Relaxed structures: HfZrCr4

In HfZrCr4, one Hf atom in 4 was replaced by Sc or Ti. All runs used one cell of 24 atoms, in which the atoms and the lattice relaxed.

HfZrCr4 (F-43m), relaxed in BLYP (VASP):
{"group": "F-43m", "cell": {"a": 7.181}, "sites": [["Cr", "16e", 0.1251, 0.1251, 0.3749], ["Hf", "4a", 0, 0, 0], ["Zr", "4d", 0.25, 0.25, 0.75]]}

HfZrCr4 (F-43m), relaxed in rMS-RPBEl (VASP):
{"group": "F-43m", "cell": {"a": 7.059}, "sites": [["Cr", "16e", 0.1251, 0.1251, 0.3749], ["Hf", "4a", 0, 0, 0], ["Zr", "4d", 0.25, 0.25, 0.75]]}

Sc substituting for Hf in HfZrCr4 (F-43m), 1 in 4, relaxed in r2SCAN (our DFT code):
{"group": "P-43m", "cell": {"a": 7.081}, "sites": [["Cr", "4e", 0.3753, 0.3753, 0.3753], ["Cr", "12i", 0.1257, 0.1257, 0.3757], ["Hf", "3c", 0, 0.5, 0.5], ["Sc", "1a", 0, 0, 0], ["Zr", "4e", 0.249, 0.249, 0.751]]}

Sc substituting for Hf in HfZrCr4 (F-43m), 1 in 4, relaxed in PBEsol (our DFT code):
{"group": "P-43m", "cell": {"a": 7.026}, "sites": [["Cr", "4e", 0.3753, 0.3753, 0.3753], ["Cr", "12i", 0.1255, 0.1255, 0.3756], ["Hf", "3c", 0, 0.5, 0.5], ["Sc", "1a", 0, 0, 0], ["Zr", "4e", 0.249, 0.249, 0.751]]}

Sc substituting for Hf in HfZrCr4 (F-43m), 1 in 4, relaxed in rMS-RPBEl (VASP):
{"group": "P-43m", "cell": {"a": 7.063}, "sites": [["Cr", "4e", 0.3753, 0.3753, 0.3753], ["Cr", "12i", 0.1258, 0.1258, 0.376], ["Hf", "3c", 0, 0.5, 0.5], ["Sc", "1a", 0, 0, 0], ["Zr", "4e", 0.2492, 0.2492, 0.7508]]}

Sc substituting for Hf in HfZrCr4 (F-43m), 1 in 4, relaxed in HSE06 (our DFT code):
{"group": "P-43m", "cell": {"a": 7.045}, "sites": [["Cr", "4e", 0.3753, 0.3753, 0.3753], ["Cr", "12i", 0.1256, 0.1256, 0.3756], ["Hf", "3c", 0, 0.5, 0.5], ["Sc", "1a", 0, 0, 0], ["Zr", "4e", 0.2487, 0.2487, 0.7513]]}

Ti substituting for Hf in HfZrCr4 (F-43m), 1 in 4, relaxed in r2SCAN (our DFT code):
{"group": "P-43m", "cell": {"a": 7.054}, "sites": [["Cr", "4e", 0.3746, 0.3746, 0.3746], ["Cr", "12i", 0.1241, 0.1241, 0.3733], ["Hf", "3c", 0, 0.5, 0.5], ["Ti", "1a", 0, 0, 0], ["Zr", "4e", 0.2481, 0.2481, 0.7519]]}

Ti substituting for Hf in HfZrCr4 (F-43m), 1 in 4, relaxed in PBEsol (our DFT code):
{"group": "P-43m", "cell": {"a": 7.001}, "sites": [["Cr", "4e", 0.3746, 0.3746, 0.3746], ["Cr", "12i", 0.1241, 0.1241, 0.3733], ["Hf", "3c", 0, 0.5, 0.5], ["Ti", "1a", 0, 0, 0], ["Zr", "4e", 0.2481, 0.2481, 0.7519]]}

Ti substituting for Hf in HfZrCr4 (F-43m), 1 in 4, relaxed in BLYP (VASP):
{"group": "P-43m", "cell": {"a": 7.155}, "sites": [["Cr", "4e", 0.3746, 0.3746, 0.3746], ["Cr", "12i", 0.1241, 0.1241, 0.3732], ["Hf", "3c", 0, 0.5, 0.5], ["Ti", "1a", 0, 0, 0], ["Zr", "4e", 0.2478, 0.2478, 0.7522]]}

Ti substituting for Hf in HfZrCr4 (F-43m), 1 in 4, relaxed in rMS-RPBEl (VASP):
{"group": "P-43m", "cell": {"a": 7.034}, "sites": [["Cr", "4e", 0.3745, 0.3745, 0.3745], ["Cr", "12i", 0.1242, 0.1242, 0.3734], ["Hf", "3c", 0, 0.5, 0.5], ["Ti", "1a", 0, 0, 0], ["Zr", "4e", 0.2483, 0.2483, 0.7517]]}

Ti substituting for Hf in HfZrCr4 (F-43m), 1 in 4, relaxed in HSE06 (our DFT code):
{"group": "P-43m", "cell": {"a": 7.017}, "sites": [["Cr", "4e", 0.3743, 0.3743, 0.3743], ["Cr", "12i", 0.1239, 0.1239, 0.3732], ["Hf", "3c", 0, 0.5, 0.5], ["Ti", "1a", 0, 0, 0], ["Zr", "4e", 0.2481, 0.2481, 0.7519]]}
